Relaxed structures: K2TaNbO6

In K2TaNbO6, a fraction x of the K atoms was replaced by Na. Every composition used one cell of 10 atoms with 2 of these sites, and the atoms and the lattice relaxed.

Na2TaNbO6 (P4/mmm), unstable to distortion according to a learned potential, relaxed in PBEsol (VASP):
{"group": "P4/mmm", "cell": {"a": 5.58, "c": 3.946}, "sites": [["Na", "2e", 0, 0.5, 0.5], ["Nb", "1a", 0, 0, 0], ["O", "1b", 0, 0, 0.5], ["O", "1d", 0.5, 0.5, 0.5], ["O", "4j", 0.2497, 0.2497, 0], ["Ta", "1c", 0.5, 0.5, 0]]}
